Relaxed structures: Cr23C6

In Cr23C6, one C atom in 6 was replaced by B, N or Si. All runs used one cell of 29 atoms, in which the atoms and the lattice relaxed.

Cr23C6 (Fm-3m), relaxed in r2SCAN:
{"group": "Fm-3m", "cell": {"a": 10.481}, "sites": [["C", "24e", 0, 0, 0.2779], ["Cr", "4a", 0, 0, 0], ["Cr", "8c", 0.25, 0.25, 0.25], ["Cr", "32f", 0.1192, 0.1192, 0.3808], ["Cr", "48h", 0, 0.1701, 0.1701]]}

Cr23C6 (Fm-3m), relaxed in PBEsol:
{"group": "Fm-3m", "cell": {"a": 10.433}, "sites": [["C", "24e", 0, 0, 0.2764], ["Cr", "4a", 0, 0, 0], ["Cr", "8c", 0.25, 0.25, 0.25], ["Cr", "32f", 0.1188, 0.1188, 0.3812], ["Cr", "48h", 0, 0.1698, 0.1698]]}

B substituting for C in Cr23C6 (Fm-3m), 1 in 6, relaxed in r2SCAN:
{"group": "I4mm", "cell": {"a": 7.447, "c": 10.453}, "sites": [["B", "2a", 0, 0, 0.2696], ["C", "2a", 0, 0, 0.7202], ["C", "8c", 0.2213, 0.2213, 0.4982], ["Cr", "2a", 0, 0, 0.0162], ["Cr", "4b", 0, 0.5, 0.2484], ["Cr", "8c", 0.1679, 0.1679, 0.8314], ["Cr", "8c", 0.1761, 0.1761, 0.1708], ["Cr", "8d", 0, 0.2378, 0.6185], ["Cr", "8d", 0, 0.2409, 0.3801], ["Cr", "8d", 0, 0.3418, 0.0003]]}

B substituting for C in Cr23C6 (Fm-3m), 1 in 6, relaxed in PBEsol:
{"group": "I4mm", "cell": {"a": 7.411, "c": 10.412}, "sites": [["B", "2a", 0, 0, 0.2698], ["C", "2a", 0, 0, 0.722], ["C", "8c", 0.2229, 0.2229, 0.4983], ["Cr", "2a", 0, 0, 0.0144], ["Cr", "4b", 0, 0.5, 0.2484], ["Cr", "8c", 0.1678, 0.1678, 0.8316], ["Cr", "8c", 0.1756, 0.1756, 0.1704], ["Cr", "8d", 0, 0.2368, 0.6179], ["Cr", "8d", 0, 0.2407, 0.3807], ["Cr", "8d", 0, 0.3407, 0.0003]]}

N substituting for C in Cr23C6 (Fm-3m), 1 in 6, relaxed in r2SCAN:
{"group": "I4mm", "cell": {"a": 7.402, "c": 10.481}, "sites": [["C", "2a", 0, 0, 0.2763], ["C", "8c", 0.2221, 0.2221, 0.4987], ["Cr", "2a", 0, 0, 0.0092], ["Cr", "4b", 0, 0.5, 0.2483], ["Cr", "8c", 0.167, 0.167, 0.8313], ["Cr", "8c", 0.1713, 0.1713, 0.1706], ["Cr", "8d", 0, 0.2375, 0.6186], ["Cr", "8d", 0, 0.2391, 0.38], ["Cr", "8d", 0, 0.3399, 0.0006], ["N", "2a", 0, 0, 0.7187]]}

N substituting for C in Cr23C6 (Fm-3m), 1 in 6, relaxed in PBEsol:
{"group": "I4mm", "cell": {"a": 7.367, "c": 10.434}, "sites": [["C", "2a", 0, 0, 0.2752], ["C", "8c", 0.2239, 0.2239, 0.4988], ["Cr", "2a", 0, 0, 0.0072], ["Cr", "4b", 0, 0.5, 0.2486], ["Cr", "8c", 0.1671, 0.1671, 0.8314], ["Cr", "8c", 0.1708, 0.1708, 0.1704], ["Cr", "8d", 0, 0.2362, 0.6181], ["Cr", "8d", 0, 0.2382, 0.3805], ["Cr", "8d", 0, 0.3396, 0.0006], ["N", "2a", 0, 0, 0.7213]]}

Si substituting for C in Cr23C6 (Fm-3m), 1 in 6, relaxed in r2SCAN:
{"group": "I4mm", "cell": {"a": 7.538, "c": 10.514}, "sites": [["C", "2a", 0, 0, 0.719], ["C", "8c", 0.2202, 0.2202, 0.4956], ["Cr", "2a", 0, 0, 0.0173], ["Cr", "4b", 0, 0.5, 0.2484], ["Cr", "8c", 0.1665, 0.1665, 0.8317], ["Cr", "8c", 0.1851, 0.1851, 0.1671], ["Cr", "8d", 0, 0.2361, 0.6185], ["Cr", "8d", 0, 0.2544, 0.3848], ["Cr", "8d", 0, 0.3393, 0.0018], ["Si", "2a", 0, 0, 0.2687]]}

Si substituting for C in Cr23C6 (Fm-3m), 1 in 6, relaxed in PBEsol:
{"group": "I4mm", "cell": {"a": 7.502, "c": 10.472}, "sites": [["C", "2a", 0, 0, 0.721], ["C", "8c", 0.222, 0.222, 0.4957], ["Cr", "2a", 0, 0, 0.0166], ["Cr", "4b", 0, 0.5, 0.2482], ["Cr", "8c", 0.1662, 0.1662, 0.8322], ["Cr", "8c", 0.185, 0.185, 0.1669], ["Cr", "8d", 0, 0.2351, 0.6177], ["Cr", "8d", 0, 0.254, 0.385], ["Cr", "8d", 0, 0.3388, 0.0018], ["Si", "2a", 0, 0, 0.2687]]}
